Relaxed structures: CoPdAs6

Films of CoPdAs6 were cut with (100) or (110) faces. Each has the bulk's composition, and bare surfaces. The in-plane lattice was held at the bulk's, and all atoms relaxed.

The (100) surface of CoPdAs6 (C2/m), 8.4 Å film, relaxed in PBEsol:
32
Lattice="8.3967 0 0 0 8.3594 0 0 0 21.1987" pbc="T T F"
As 3.673 2.929 7.011
As 3.673 5.43 7.011
As 7.207 0 7.557
As 1.211 0 7.869
As 0.028 3.018 7.976
As 0.028 5.342 7.976
Pd 6.204 2.068 8.456
Pd 6.204 6.291 8.456
Co 2.053 2.112 8.573
Co 2.053 6.247 8.573
As 5.219 4.18 9.173
As 4.047 1.235 9.298
As 4.047 7.124 9.298
As 2.696 4.18 9.433
As 1.179 1.262 10.552
As 7.075 1.262 10.647
As 1.179 7.098 10.552
As 7.075 7.098 10.647
As 5.558 4.18 11.766
As 4.207 1.235 11.9
As 4.207 7.124 11.9
As 3.035 4.18 12.026
Co 6.201 2.112 12.625
Co 6.201 6.247 12.625
Pd 2.05 2.068 12.742
Pd 2.05 6.291 12.742
As 8.226 3.018 13.222
As 8.226 5.342 13.222
As 7.043 0 13.33
As 1.047 0 13.642
As 4.581 2.929 14.187
As 4.581 5.43 14.187

The (110) surface of CoPdAs6 (C2/m), 8.9 Å film, relaxed in PBEsol:
24
Lattice="7.2214 0.0001 0 -2.4224 6.89 0 0 0 21.2775" pbc="T T F"
As 2.307 4.942 6.684
As 4.638 1.918 6.796
As 0.762 3.006 6.755
Co 5.957 3.308 7.842
Pd 1.219 6.851 7.77
As 2.297 1.978 8.401
As 3.791 4.046 8.493
As -0.103 5.048 8.794
As 6.195 2.14 9.699
As 4.91 0.025 9.844
Pd 1.174 1.61 10.639
As 1.444 4.098 10.623
Co 3.574 5.055 10.639
As -1.519 6.012 10.654
As 4.659 3.195 11.434
As 3.374 1.08 11.579
As 0.029 5.062 12.483
As 3.356 6.064 12.785
As 0.051 1.242 12.877
Co 1.19 6.802 13.435
Pd 5.928 3.259 13.508
As 1.586 0.214 14.522
As 4.932 1.302 14.482
As 4.84 5.169 14.593
